Relaxed structures: Sr3MgAl8

One point defect at a time was put into Sr3MgAl8: Mg vacancy; Sr-on-Mg antisite. The perfect cell has 48 atoms. Its lattice was held, and the atoms relaxed.

A neutral Mg vacancy in Sr3MgAl8 (R3m), 48-atom cell, relaxed in r2SCAN:
{"group": "R3m", "cell": {"a": 11.481, "c": 28.149}, "sites": [["Al", "3a", 0, 0, 0.1863], ["Al", "3a", 0, 0, 0.6845], ["Al", "9b", 0.0035, 0.5017, 0.1865], ["Al", "9b", 0.0061, 0.503, 0.6858], ["Al", "9b", 0.0815, 0.1631, 0.1028], ["Al", "9b", 0.0828, 0.1656, 0.6042], ["Al", "9b", 0.166, 0.083, 0.7659], ["Al", "9b", 0.1677, 0.0839, 0.2693], ["Al", "18c", 0.0746, 0.4044, 0.1011], ["Al", "18c", 0.0819, 0.4143, 0.6054], ["Mg", "9b", 0.0041, 0.5021, 0.3724], ["Sr", "3a", 0, 0, 0.4875], ["Sr", "3a", 0, 0, 0.8736], ["Sr", "3a", 0, 0, 0.9998], ["Sr", "9b", 0.003, 0.5015, 0.4977], ["Sr", "9b", 0.0109, 0.5054, 0.0008], ["Sr", "9b", 0.1674, 0.3348, 0.2072]]}

A neutral Mg vacancy in Sr3MgAl8 (R3m), 48-atom cell, relaxed in PBEsol:
{"group": "R3m", "cell": {"a": 11.413, "c": 27.963}, "sites": [["Al", "3a", 0, 0, 0.1861], ["Al", "3a", 0, 0, 0.6847], ["Al", "9b", 0.0026, 0.5013, 0.1866], ["Al", "9b", 0.005, 0.5025, 0.6857], ["Al", "9b", 0.0818, 0.1635, 0.1025], ["Al", "9b", 0.0828, 0.1656, 0.6042], ["Al", "9b", 0.1662, 0.0831, 0.7664], ["Al", "9b", 0.1674, 0.0837, 0.2694], ["Al", "18c", 0.0768, 0.4075, 0.1013], ["Al", "18c", 0.0821, 0.4147, 0.6049], ["Mg", "9b", 0.0029, 0.5015, 0.3723], ["Sr", "3a", 0, 0, 0.4889], ["Sr", "3a", 0, 0, 0.8736], ["Sr", "3a", 0, 0, 0.9997], ["Sr", "9b", 0.0024, 0.5012, 0.4974], ["Sr", "9b", 0.0102, 0.5051, 0.0009], ["Sr", "9b", 0.1674, 0.3348, 0.2072]]}

A neutral Sr-on-Mg antisite in Sr3MgAl8 (R3m), 48-atom cell, relaxed in r2SCAN:
{"group": "R3m", "cell": {"a": 11.481, "c": 28.149}, "sites": [["Al", "3a", 0, 0, 0.1852], ["Al", "3a", 0, 0, 0.685], ["Al", "9b", 0.0032, 0.5016, 0.6853], ["Al", "9b", 0.0814, 0.1629, 0.1017], ["Al", "9b", 0.083, 0.166, 0.6045], ["Al", "9b", 0.1651, 0.0825, 0.7674], ["Al", "9b", 0.1672, 0.3344, 0.5204], ["Al", "9b", 0.1674, 0.0837, 0.2698], ["Al", "18c", 0.0799, 0.4113, 0.1009], ["Al", "18c", 0.0841, 0.4172, 0.6043], ["Mg", "9b", 0.1677, 0.3355, 0.7057], ["Sr", "3a", 0, 0, 0.3732], ["Sr", "3a", 0, 0, 0.4982], ["Sr", "3a", 0, 0, 0.8737], ["Sr", "3a", 0, 0, 0.9997], ["Sr", "9b", 0.0001, 0.5001, 0.8735], ["Sr", "9b", 0.0002, 0.5001, 0.4968], ["Sr", "9b", 0.1686, 0.3372, 0.3326]]}

A neutral Sr-on-Mg antisite in Sr3MgAl8 (R3m), 48-atom cell, relaxed in PBEsol:
{"group": "R3m", "cell": {"a": 11.413, "c": 27.963}, "sites": [["Al", "3a", 0, 0, 0.1854], ["Al", "3a", 0, 0, 0.6851], ["Al", "9b", 0.0025, 0.5012, 0.6853], ["Al", "9b", 0.0817, 0.1634, 0.1017], ["Al", "9b", 0.0831, 0.1663, 0.6043], ["Al", "9b", 0.1653, 0.0826, 0.7678], ["Al", "9b", 0.1671, 0.0835, 0.2698], ["Al", "9b", 0.1674, 0.3348, 0.5202], ["Al", "18c", 0.0806, 0.4125, 0.1011], ["Al", "18c", 0.0841, 0.4173, 0.604], ["Mg", "9b", 0.1676, 0.3352, 0.7058], ["Sr", "3a", 0, 0, 0.3732], ["Sr", "3a", 0, 0, 0.4984], ["Sr", "3a", 0, 0, 0.8737], ["Sr", "3a", 0, 0, 0.9998], ["Sr", "9b", 0.0001, 0.5001, 0.8736], ["Sr", "9b", 0.1668, 0.3336, 0.83], ["Sr", "9b", 0.1688, 0.3377, 0.3326]]}
